SrPbZr2O6 (Pmm2)

SrPbZr2O6 was built from BaPbZr2O6 (Pmm2; itself made from PbTiO3 by substitution) by replacing Ba by Sr.

Structure relaxed by PBE in the program VASP. Also run on that structure: the hybrid HSE06@PBE (GPAW) and r2SCAN (VASP). Relaxed separately: the machine-learned potential MACE-MPA-0.

Computing times, on virtual CPUs of a shared server
Method | k-points | One run
PBE (VASP) | 6×3×6 | not given
r2SCAN (VASP) | 6×3×6 | not given
HSE06@PBE (GPAW) | 3×2×3 | 2.4 min on 2 CPUs
MACE-MPA-0 | n/a | under 1 s on 1 CPU
One run is the wall time to compute the 10-atom cell from scratch, at fixed geometry with those k-points, plus any analysis of its bands, orbitals and charges, which differs between methods.

A machine-learned potential finds that this structure, once disturbed, distorts and gains at least 19 meV per atom. The HSE06@PBE k-mesh misses a band edge, which was reached by a step of 0.62 eV along the PBE bands. Spin-orbit coupling is left out of the properties listed below, though the crystal holds Pb.

Orthorhombic, Pmm2 (No. 25), with a = 4.158 Å, b = 8.349 Å, c = 4.272 Å
O 1c (1/2, 0, 0.520), 2g (0, 0.248, 0.508), 2h (1/2, 0.269, 0.976), 1d (1/2, 1/2, 0.490)
Zr 2h (1/2, 0.253, 0.442)
Sr 1b (0, 1/2, 0.906)
Pb 1a (0, 0, 0.852)

Sr has 8 O at 2.70 to 2.85 Å; Zr has 6 O at 2.00 to 2.28 Å; Pb has 4 O at 2.52 to 2.54 Å.

At 0 K, MACE-MPA-0 finds it unstable, with imaginary vibration in a supercell of 40 atoms (down to 78i cm⁻¹).

Property | Method and value
Band gap (eV) | PBE gives 3.33, HSE06@PBE gives 4.73, r2SCAN gives 3.77
Formation energy (eV/atom) | PBE gives −2.893, MACE-MPA-0 gives −2.977
Volume per atom (Å³) | PBE gives 14.83, MACE-MPA-0 gives 15.06
Bulk modulus (GPa) | MACE-MPA-0 gives 127

In PBE the gap is nearly direct; the valence edge is mainly O p; the conduction edge is mainly Pb p and O p.